Relaxed structures: Ti4GaSiC2

In Ti4GaSiC2, one Ga atom in 4 was replaced by Cd or Hg. All runs used one cell of 32 atoms, in which the atoms and the lattice relaxed.

Cd substituting for Ga in Ti4GaSiC2 (P-6m2), 1 in 4, relaxed in r2SCAN (VASP):
{"group": "P-6m2", "cell": {"a": 6.136, "c": 13.188}, "sites": [["C", "2h", "1/3", "2/3", 0.2576], ["C", "6n", 0.334, 0.167, 0.2567], ["Cd", "1a", 0, 0, 0], ["Ga", "3j", 0.0016, 0.5008, 0], ["Si", "1f", "2/3", "1/3", 0.5], ["Si", "3k", 0.1662, 0.3323, 0.5], ["Ti", "2g", 0, 0, 0.3463], ["Ti", "2i", "2/3", "1/3", 0.1699], ["Ti", "6n", 0.1677, 0.3354, 0.1721], ["Ti", "6n", 0.5004, 0.0009, 0.3469]]}

Cd substituting for Ga in Ti4GaSiC2 (P-6m2), 1 in 4, relaxed in PBEsol (VASP):
{"group": "P-6m2", "cell": {"a": 6.079, "c": 13.126}, "sites": [["C", "2h", "1/3", "2/3", 0.2577], ["C", "6n", 0.334, 0.167, 0.2566], ["Cd", "1a", 0, 0, 0], ["Ga", "3j", 0.0003, 0.5002, 0], ["Si", "1f", "2/3", "1/3", 0.5], ["Si", "3k", 0.1662, 0.3324, 0.5], ["Ti", "2g", 0, 0, 0.3458], ["Ti", "2i", "2/3", "1/3", 0.17], ["Ti", "6n", 0.1678, 0.3355, 0.1721], ["Ti", "6n", 0.5005, 0.0009, 0.3464]]}

Hg substituting for Ga in Ti4GaSiC2 (P-6m2), 1 in 4, relaxed in r2SCAN (VASP):
{"group": "P-6m2", "cell": {"a": 6.139, "c": 13.161}, "sites": [["C", "2h", "1/3", "2/3", 0.2571], ["C", "6n", 0.3337, 0.1668, 0.2563], ["Ga", "3j", 0.5023, 0.0046, 0], ["Hg", "1a", 0, 0, 0], ["Si", "1f", "2/3", "1/3", 0.5], ["Si", "3k", 0.1663, 0.3327, 0.5], ["Ti", "2g", 0, 0, 0.3461], ["Ti", "2i", "2/3", "1/3", 0.1699], ["Ti", "6n", 0.1676, 0.3352, 0.1713], ["Ti", "6n", 0.5003, 0.0007, 0.3466]]}

Hg substituting for Ga in Ti4GaSiC2 (P-6m2), 1 in 4, relaxed in PBEsol (VASP):
{"group": "P-6m2", "cell": {"a": 6.082, "c": 13.105}, "sites": [["C", "2h", "1/3", "2/3", 0.2573], ["C", "6n", 0.3337, 0.1669, 0.2563], ["Ga", "3j", 0.502, 0.004, 0], ["Hg", "1a", 0, 0, 0], ["Si", "1f", "2/3", "1/3", 0.5], ["Si", "3k", 0.1664, 0.3327, 0.5], ["Ti", "2g", 0, 0, 0.3457], ["Ti", "2i", "2/3", "1/3", 0.17], ["Ti", "6n", 0.1676, 0.3353, 0.1714], ["Ti", "6n", 0.5004, 0.0007, 0.3462]]}
